Relaxed structures: HfPtS2Se2

Films of HfPtS2Se2 with (110) faces were cut to different thicknesses. Each has the bulk's composition, and bare surfaces. Indices refer to the conventional cell of the ordered crystal (Imm2). The in-plane lattice was held at the bulk's, and all atoms relaxed.

The (110) surface of HfPtS2Se2 (Imm2), 5.3 Å film, relaxed in PBE:
12
Lattice="7.2526 0.0039 0 -0.4395 7.2393 0 0 0 15.9565" pbc="T T F"
Se 1.578 3.608 6.305
S 5.155 0.056 6.544
Se 1.448 7.058 6.654
S 5.14 3.87 6.788
Pt 3.243 5.331 6.819
Hf 3.54 2.123 7.041
Hf 5.681 0.109 8.916
Pt 1.649 0.004 9.137
S 0.074 1.809 9.169
Se 3.042 5.558 9.302
S 3.519 1.595 9.413
Se 6.844 5.48 9.651

The (110) surface of HfPtS2Se2 (Imm2), 10.6 Å film, relaxed in PBE:
24
Lattice="7.2526 0.0039 0 -0.4395 7.2393 0 0 0 21.2387" pbc="T T F"
Se 1.536 3.538 6.406
S 5.105 3.777 6.571
S 5.165 0.01 6.763
Pt 3.246 5.264 6.843
Se 1.41 7.012 6.8
Hf 3.526 2.035 7
Hf 5.616 0.194 9.229
Se 6.857 5.413 9.3
Se 3.077 5.547 9.263
Pt 1.76 0.075 9.353
S 3.527 1.785 9.418
S 0.125 1.916 9.437
S 1.769 0.369 11.802
S 1.431 3.757 11.821
Se 5.287 0.063 11.939
Pt 7.085 1.892 11.886
Se 5.214 3.537 11.976
Hf -0.285 5.745 12.009
Hf 1.68 3.772 14.239
Se 6.778 1.964 14.439
Pt 4.921 3.689 14.396
S 6.811 5.287 14.476
S 3.323 5.453 14.667
Se 3.302 1.876 14.833

The (110) surface of HfPtS2Se2 (Imm2), 15.8 Å film, relaxed in PBE:
36
Lattice="7.2526 0.0039 0 -0.4395 7.2393 0 0 0 26.5209" pbc="T T F"
Se 1.518 3.525 6.413
S 5.082 3.761 6.58
S 4.703 7.24 6.741
Pt 3.226 5.25 6.85
Se 1.389 6.996 6.815
Hf 3.504 2.017 7.015
Hf 5.622 0.166 9.203
Se 6.854 5.363 9.241
Se 3.073 5.524 9.274
Pt 1.74 0.042 9.37
S 3.514 1.747 9.43
S 0.112 1.897 9.469
S 1.765 0.348 11.815
Se 5.337 0.021 11.891
Pt 7.085 1.884 11.926
Hf -0.214 5.658 11.906
Se 5.197 3.543 12.086
S 1.445 3.722 12.055
Se 6.862 1.977 14.434
S 6.831 5.482 14.466
Se 3.338 1.902 14.63
Pt 5.091 3.76 14.595
Hf 1.611 3.941 14.614
S 3.443 5.596 14.705
S 5.172 0.188 17.091
S 5.09 4.04 17.052
Pt 3.14 5.552 17.151
Se 1.277 7.214 17.247
Hf 3.465 2.195 17.318
Se 1.324 3.738 17.28
Hf 5.443 0.194 19.505
Pt 1.433 0.11 19.671
Se 2.849 5.623 19.706
S 3.33 1.706 19.78
S 7.086 1.876 19.941
Se 6.629 5.543 20.108
